Relaxed structures: Ti3In

One point defect at a time was put into Ti3In: Ti vacancy (next to 8 Ti); In-on-Ti antisite (next to 4 In and 4 Ti); N interstitial. The perfect cell has 32 atoms. Its lattice was held, and the atoms relaxed.

A neutral Ti vacancy (next to 8 Ti) in Ti3In (Fm-3m), 32-atom cell, spin-polarized, relaxed in r2SCAN:
{"group": "Fm-3m", "cell": {"a": 13.275}, "sites": [["In", "8c", 0.25, 0.25, 0.25], ["In", "24e", 0, 0, 0.2564], ["Ti", "4b", 0, 0, 0.5], ["Ti", "24d", 0, 0.25, 0.25], ["Ti", "32f", 0.1186, 0.1186, 0.1186], ["Ti", "32f", 0.1271, 0.1271, 0.3729]]}

A neutral Ti vacancy (next to 8 Ti) in Ti3In (Fm-3m), 32-atom cell, spin-polarized, relaxed in PBEsol:
{"group": "Fm-3m", "cell": {"a": 13.083}, "sites": [["In", "8c", 0.25, 0.25, 0.25], ["In", "24e", 0, 0, 0.2549], ["Ti", "4b", 0, 0, 0.5], ["Ti", "24d", 0, 0.25, 0.25], ["Ti", "32f", 0.1211, 0.1211, 0.1211], ["Ti", "32f", 0.1268, 0.1268, 0.3732]]}

A neutral In-on-Ti antisite (next to 4 In and 4 Ti) in Ti3In (Fm-3m), 32-atom cell, spin-polarized, relaxed in r2SCAN:
{"group": "F-43m", "cell": {"a": 13.275}, "sites": [["In", "4a", 0, 0, 0], ["In", "16e", 0.1245, 0.1245, 0.3755], ["In", "16e", 0.1278, 0.1278, 0.8722], ["Ti", "4b", 0, 0, 0.5], ["Ti", "4c", 0.25, 0.25, 0.25], ["Ti", "4d", 0.25, 0.25, 0.75], ["Ti", "16e", 0.125, 0.125, 0.625], ["Ti", "16e", 0.1285, 0.1285, 0.1285], ["Ti", "24f", 0, 0, 0.2489], ["Ti", "24g", 0.0013, 0.25, 0.25]]}

A neutral In-on-Ti antisite (next to 4 In and 4 Ti) in Ti3In (Fm-3m), 32-atom cell, spin-polarized, relaxed in PBEsol:
{"group": "F-43m", "cell": {"a": 13.083}, "sites": [["In", "4a", 0, 0, 0], ["In", "16e", 0.1252, 0.1252, 0.3748], ["In", "16e", 0.1274, 0.1274, 0.8726], ["Ti", "4b", 0, 0, 0.5], ["Ti", "4c", 0.25, 0.25, 0.25], ["Ti", "4d", 0.25, 0.25, 0.75], ["Ti", "16e", 0.1245, 0.1245, 0.6245], ["Ti", "16e", 0.1285, 0.1285, 0.1285], ["Ti", "24f", 0, 0, 0.251], ["Ti", "24g", 0.0009, 0.25, 0.25]]}

A neutral N interstitial in Ti3In (Fm-3m), 32-atom cell, spin-polarized, relaxed in r2SCAN:
33
Lattice="0 6.6375 6.6375 6.6375 0 6.6375 6.6375 6.6375 0" pbc="T T T"
Ti 3.319 3.319 0.001
Ti 5.009 5.055 1.608
Ti 1.732 1.84 1.865
N 1.531 3.319 3.344
In 3.78 3.319 3.344
Ti 9.957 6.614 3.344
Ti 3.32 6.661 3.344
In 6.639 6.67 3.343
Ti 1.731 4.797 4.822
Ti 8.368 8.478 4.822
Ti 8.266 4.981 5.005
Ti 5.009 1.583 5.079
Ti 5.009 5.055 5.079
Ti 4.944 8.245 5.055
In 6.64 9.956 6.631
In 6.639 3.319 6.695
Ti 0.065 6.638 6.663
In 3.194 6.638 6.662
Ti 6.703 6.637 6.663
In 9.831 6.637 6.662
Ti 9.957 9.956 6.686
Ti 5.009 8.22 8.245
Ti 4.941 5.029 8.27
Ti 11.578 8.246 8.27
Ti 8.269 8.295 8.32
Ti 8.269 11.618 8.32
Ti 8.369 4.797 8.503
In 6.639 6.605 9.981
Ti 6.718 9.956 9.981
In 9.927 9.956 9.983
Ti 12.847 9.956 9.981
Ti 8.266 8.294 11.643
Ti 11.581 11.667 11.693

A neutral N interstitial in Ti3In (Fm-3m), 32-atom cell, spin-polarized, relaxed in PBEsol:
33
Lattice="0 6.5413 6.5413 6.5413 0 6.5413 6.5413 6.5413 0" pbc="T T T"
Ti 3.283 3.271 0.018
Ti 4.949 5.028 1.538
Ti 1.702 1.807 1.831
N 1.497 3.271 3.296
In 3.743 3.271 3.295
Ti 3.283 6.548 3.295
Ti 9.824 6.535 3.295
In 6.544 6.584 3.296
Ti 1.703 4.735 4.759
Ti 8.244 8.348 4.759
Ti 8.142 4.875 4.9
Ti 4.86 8.079 5.028
Ti 4.948 1.513 5.053
Ti 4.948 5.028 5.053
In 6.543 9.812 6.523
In 6.544 3.271 6.608
Ti 0.104 6.541 6.565
In 3.091 6.541 6.567
Ti 6.646 6.541 6.565
In 9.632 6.542 6.567
Ti 9.824 9.812 6.573
Ti 4.862 5.003 8.104
Ti 4.949 8.054 8.079
Ti 11.404 8.079 8.104
Ti 8.14 8.208 8.232
Ti 8.14 11.416 8.232
Ti 8.243 4.735 8.373
In 6.544 6.499 9.837
Ti 6.602 9.812 9.838
In 9.828 9.812 9.836
Ti 12.646 9.812 9.837
Ti 8.142 8.207 11.441
Ti 11.402 11.545 11.569
